Relaxed structures: Hf2GaO

In Hf2GaO, a fraction x of the Hf atoms was replaced by Zr. Every composition used one cell of 12 atoms with 6 of these sites, and the atoms and the lattice relaxed.

Hf2GaO (Cm), relaxed in r2SCAN:
{"group": "Cm", "cell": {"a": 5.355, "b": 3.092, "c": 7.608, "beta": 103.55}, "sites": [["Ga", "2a", 0.0578, 0.5, 0.6737], ["Hf", "2a", 0.2906, 0.5, 0.3713], ["Hf", "2a", 0.4913, 0.5, 0.9739], ["O", "2a", 0.3903, 0, 0.1711]]}

Hf2GaO (Cm), relaxed in PBEsol:
{"group": "Cm", "cell": {"a": 5.36, "b": 3.096, "c": 7.476, "beta": 103.81}, "sites": [["Ga", "2a", 0.4424, 0, 0.3265], ["Hf", "2a", 0.0074, 0, 0.0228], ["Hf", "2a", 0.2108, 0, 0.6324], ["O", "2a", 0.1094, 0.5, 0.8283]]}

Hf2GaO (Cm), relaxed in HISS:
{"group": "Cm", "cell": {"a": 5.369, "b": 3.1, "c": 7.56, "beta": 103.69}, "sites": [["Ga", "2a", 0.442, 0, 0.3254], ["Hf", "2a", 0.0085, 0, 0.0259], ["Hf", "2a", 0.2096, 0, 0.6287], ["O", "2a", 0.11, 0.5, 0.83]]}

Hf2GaO (Cm), relaxed in HSE06:
{"group": "Cm", "cell": {"a": 5.381, "b": 3.107, "c": 7.588, "beta": 103.66}, "sites": [["Ga", "2a", 0.0579, 0.5, 0.6742], ["Hf", "2a", 0.29, 0.5, 0.3701], ["Hf", "2a", 0.4919, 0.5, 0.9752], ["O", "2a", 0.3902, 0, 0.1705]]}

Hf5ZrGa3O3 (Cm), relaxed in PBEsol:
{"group": "Cm", "cell": {"a": 5.382, "b": 9.326, "c": 7.458, "beta": 103.89}, "sites": [["Ga", "2a", 0.0559, 0.5, 0.6729], ["Ga", "4b", 0.0581, 0.1686, 0.6728], ["Hf", "2a", 0.2901, 0.5, 0.3673], ["Hf", "4b", 0.2882, 0.1662, 0.366], ["Hf", "4b", 0.4927, 0.1666, 0.9777], ["O", "2a", 0.3977, 0, 0.1728], ["O", "4b", 0.3875, 0.3303, 0.1726], ["Zr", "2a", 0.4932, 0.5, 0.9788]]}

Hf2Zr4Ga3O3 (P1), relaxed in PBEsol:
12
Lattice="0 5.4511 0.0011 -4.7214 2.7256 0.001 -1.5745 0.91 7.1764" pbc="T T T"
O -4.713 4.553 1.235
O -1.618 4.578 1.236
O -3.112 7.224 1.236
Hf -1.567 0.913 2.599
Zr -3.15 3.628 2.626
Zr -4.726 6.367 2.6
Ga -4.754 4.561 4.835
Ga -1.556 4.573 4.833
Ga -3.136 7.223 4.841
Zr -3.147 3.64 7.023
Hf -4.727 6.358 7.033
Zr -1.568 6.356 7.065

Hf2Zr4Ga3O3 (P1), relaxed in HISS:
12
Lattice="0.0023 5.4292 -0.0008 -4.6982 2.7126 -0.0008 -1.5654 0.9031 7.3205" pbc="T T T"
O -4.69 4.53 1.245
O -1.601 4.561 1.245
O -3.099 7.193 1.245
Hf -1.565 0.904 2.686
Zr -3.13 3.617 2.714
Zr -4.696 6.331 2.697
Ga -4.725 4.53 4.935
Ga -1.553 4.548 4.936
Ga -3.119 7.206 4.939
Zr -3.13 3.62 7.135
Hf -4.699 6.33 7.146
Zr -1.559 0.9 7.162

Hf2Zr4Ga3O3 (P1), relaxed in HSE06:
12
Lattice="0.0024 5.4405 -0.0014 -4.707 2.7182 -0.0023 -1.5665 0.9041 7.3357" pbc="T T T"
O -4.699 4.538 1.25
O -1.603 4.571 1.251
O -3.106 7.207 1.251
Hf -1.567 0.905 2.681
Zr -3.135 3.623 2.705
Zr -4.704 6.344 2.69
Ga -4.727 4.539 4.942
Ga -1.558 4.553 4.943
Ga -3.125 7.224 4.946
Zr -1.561 0.902 7.185
Zr -3.135 3.627 7.161
Hf -4.706 6.342 7.169

HfZr5Ga3O3 (Cm), relaxed in PBEsol (doubtful: two programs disagree under PBEsol):
{"group": "Cm", "cell": {"a": 5.469, "b": 9.472, "c": 7.396, "beta": 104.28}, "sites": [["Ga", "2a", 0.4345, 0, 0.3264], ["Ga", "4b", 0.4463, 0.3365, 0.3272], ["Hf", "2a", 0.2132, 0, 0.6398], ["O", "2a", 0.1026, 0.5, 0.8268], ["O", "4b", 0.1122, 0.1656, 0.8268], ["Zr", "2a", 0.0034, 0, 0.015], ["Zr", "4b", 0.0072, 0.3328, 0.0203], ["Zr", "4b", 0.2125, 0.3335, 0.6367]]}

Zr2GaO (Cm), relaxed in r2SCAN (doubtful: two programs disagree under PBEsol):
{"group": "Cm", "cell": {"a": 5.471, "b": 3.16, "c": 7.577, "beta": 103.91}, "sites": [["Ga", "2a", 0.0577, 0.5, 0.6738], ["O", "2a", 0.3905, 0, 0.1715], ["Zr", "2a", 0.289, 0.5, 0.3671], ["Zr", "2a", 0.4927, 0.5, 0.9776]]}

Zr2GaO (Cm), relaxed in PBEsol (doubtful: two programs disagree under PBEsol):
{"group": "Cm", "cell": {"a": 5.487, "b": 3.168, "c": 7.386, "beta": 104.33}, "sites": [["Ga", "2a", 0.058, 0.5, 0.6739], ["O", "2a", 0.3907, 0, 0.1722], ["Zr", "2a", 0.2871, 0.5, 0.3616], ["Zr", "2a", 0.4942, 0.5, 0.9823]]}

Zr2GaO (Cm), relaxed in HISS:
{"group": "Cm", "cell": {"a": 5.454, "b": 3.151, "c": 7.53, "beta": 103.92}, "sites": [["Ga", "2a", 0.0578, 0.5, 0.6744], ["O", "2a", 0.3902, 0, 0.1705], ["Zr", "2a", 0.2893, 0.5, 0.3674], ["Zr", "2a", 0.4928, 0.5, 0.9778]]}

Zr2GaO (Cm), relaxed in HSE06:
{"group": "Cm", "cell": {"a": 5.463, "b": 3.158, "c": 7.539, "beta": 103.89}, "sites": [["Ga", "2a", 0.4423, 0, 0.3259], ["O", "2a", 0.1097, 0.5, 0.8289], ["Zr", "2a", 0.007, 0, 0.0206], ["Zr", "2a", 0.211, 0, 0.6346]]}
